Crystal record: Mg2CdZnSe2S2 (C2)

Mg2CdZnSe2S2 was derived from Mg2CdZnSe4 (I-42m) by replacing 50% of the Se by S in an ordered pattern.

Our DFT code relaxed the cell in r2SCAN, with our DFT code's soft PAW datasets, plane waves to 500 eV, Gaussian smearing of 0.02 eV. That geometry also served for the hybrid HSE06 (our DFT code). A copy was also relaxed with PBEsol (our DFT code).

Computing times, on virtual CPUs of a shared Intel Xeon server
Method | k-points | One run
r2SCAN (our DFT code) | 6×6×6 | 2.5 min on 2 CPUs
PBEsol (our DFT code) | 6×6×6 | 3.1 min on 1 CPU
r2SCAN+D3(BJ) (our DFT code) | 6×6×6 | 2.4 min on 1 CPU
TASK (GPAW) | 6×6×6 | not given
HSE06 (our DFT code) | 3×3×3 | 2.1 min on 1 CPU
DD-r2SCANH (VASP) | 3×3×3 | not given
One run is the wall time to compute the 8-atom cell from scratch, at fixed geometry with those k-points, plus any analysis of its bands, orbitals and charges, which differs between methods. One run of DD-r2SCANH (VASP) leaves out the run for its permittivity.

The formation energy's elemental references include the S8 molecule.

The crystal is monoclinic (C2). Its primitive cell in JSON:
{"lattice_angstrom": [[-2.8785, 2.9046, 5.7144], [2.9267, -2.9046, 5.7387], [2.8785, 2.9046, -5.7144]], "species": ["Mg", "Mg", "Zn", "S", "S", "Se", "Se", "Cd"], "fractional": [[0.2522, 0.7336, 0.4856], [0.752, 0.2664, 0.5186], [0.4848, 0.5, 0.9848], [0.1392, 0.6106, 0.9991], [0.3885, 0.3894, 0.5286], [0.6093, 0.1394, 0.9992], [0.8598, 0.8606, 0.4699], [0.0142, 0.0, 0.0142]]}

At 0 K, r2SCAN finds no imaginary vibration at the zone centre. Its r2SCAN energy of mixing from Mg2CdZnSe4 and Mg2CdZnS4 in the I-42m structure is +4 meV/atom.

Property | Method and value
Band gap (eV) | r2SCAN gives 2.53, HSE06 gives 3.01, PBEsol gives 1.89
Formation energy (eV/atom) | r2SCAN gives −1.202, PBEsol gives −0.988
Volume per atom (Å³) | r2SCAN gives 24.14, PBEsol gives 23.80
Mean static permittivity | r2SCAN gives 7.9, PBEsol gives 8.4

In r2SCAN the gap is direct; the valence edge is mainly Se p and S p.